Relaxed structures: HfZr3SSe7

In HfZr3SSe7, every Hf atom was replaced by Ti, V or Sn. Each began in the structure of HfZr3SSe7, and the atoms and the lattice relaxed within its symmetry.

VZr3SSe7 (P3m1), held on the lattice of HfZr3SSe7, spin-polarized, relaxed in PBE+D3(BJ):
{"group": "P3m1", "cell": {"a": 3.72, "c": 24.039}, "sites": [["S", "1b", "1/3", "2/3", 0.0557], ["Se", "1b", "1/3", "2/3", 0.3151], ["Se", "1b", "1/3", "2/3", 0.5737], ["Se", "1b", "1/3", "2/3", 0.8094], ["Se", "1c", "2/3", "1/3", 0.181], ["Se", "1c", "2/3", "1/3", 0.4395], ["Se", "1c", "2/3", "1/3", 0.693], ["Se", "1c", "2/3", "1/3", 0.9293], ["V", "1a", 0, 0, 0.7512], ["Zr", "1a", 0, 0, 0.248], ["Zr", "1a", 0, 0, 0.5065], ["Zr", "1a", 0, 0, 0.9976]]}
